Relaxed structures: In2Al2P3As

In In2Al2P3As, a fraction x of the Al atoms was replaced by Ga. Every composition used one cell of 8 atoms with 2 of these sites, and the atoms and the lattice relaxed.

In2Al2P3As (Pmm2), relaxed in PBE (our DFT code):
{"group": "Pmm2", "cell": {"a": 4.09, "b": 8.156, "c": 5.784}, "sites": [["Al", "1c", 0.5, 0, 0.5122], ["Al", "1d", 0.5, 0.5, 0.4963], ["As", "1a", 0, 0, 0.2723], ["In", "2g", 0, 0.2561, 0.9955], ["P", "1b", 0, 0.5, 0.2736], ["P", "2h", 0.5, 0.2534, 0.7273]]}

In2Al2P3As (Pmm2), relaxed in LDA (VASP):
{"group": "Pmm2", "cell": {"a": 4.025, "b": 8.031, "c": 5.672}, "sites": [["Al", "1c", 0.5, 0, 0.512], ["Al", "1d", 0.5, 0.5, 0.4963], ["As", "1a", 0, 0, 0.2705], ["In", "2g", 0, 0.256, 0.9956], ["P", "1b", 0, 0.5, 0.2719], ["P", "2h", 0.5, 0.2534, 0.729]]}

In2AlGaP3As (Pmm2), relaxed in PBE (our DFT code):
{"group": "Pmm2", "cell": {"a": 4.089, "b": 8.155, "c": 5.802}, "sites": [["Al", "1c", 0.5, 0, 0.5118], ["As", "1a", 0, 0, 0.2726], ["Ga", "1d", 0.5, 0.5, 0.4965], ["In", "2g", 0, 0.2557, 0.9955], ["P", "1b", 0, 0.5, 0.2708], ["P", "2h", 0.5, 0.2526, 0.7287]]}

In2AlGaP3As (Pmm2), relaxed in LDA (VASP):
{"group": "Pmm2", "cell": {"a": 4.011, "b": 8.007, "c": 5.682}, "sites": [["Al", "1c", 0.5, 0, 0.5113], ["As", "1a", 0, 0, 0.2696], ["Ga", "1d", 0.5, 0.5, 0.4969], ["In", "2g", 0, 0.2567, 0.9957], ["P", "1b", 0, 0.5, 0.2725], ["P", "2h", 0.5, 0.2541, 0.7292]]}

In2AlGaP3As (Pmm2), relaxed in r2SCAN (our DFT code):
{"group": "Pmm2", "cell": {"a": 4.051, "b": 8.081, "c": 5.753}, "sites": [["Al", "1c", 0.5, 0, 0.5105], ["As", "1a", 0, 0, 0.2715], ["Ga", "1d", 0.5, 0.5, 0.4971], ["In", "2g", 0, 0.2559, 0.9958], ["P", "1b", 0, 0.5, 0.2719], ["P", "2h", 0.5, 0.253, 0.7287]]}

In2Ga2P3As (Pmm2), relaxed in PBE (our DFT code):
{"group": "Pmm2", "cell": {"a": 4.09, "b": 8.158, "c": 5.817}, "sites": [["As", "1a", 0, 0, 0.27], ["Ga", "1c", 0.5, 0, 0.5118], ["Ga", "1d", 0.5, 0.5, 0.4965], ["In", "2g", 0, 0.2564, 0.9954], ["P", "1b", 0, 0.5, 0.2713], ["P", "2h", 0.5, 0.2534, 0.7298]]}

In2Ga2P3As (Pmm2), relaxed in r2SCAN (our DFT code):
{"group": "Pmm2", "cell": {"a": 4.046, "b": 8.07, "c": 5.764}, "sites": [["As", "1a", 0, 0, 0.2706], ["Ga", "1c", 0.5, 0, 0.5111], ["Ga", "1d", 0.5, 0.5, 0.4966], ["In", "2g", 0, 0.2559, 0.9957], ["P", "1b", 0, 0.5, 0.2718], ["P", "2h", 0.5, 0.2532, 0.7293]]}
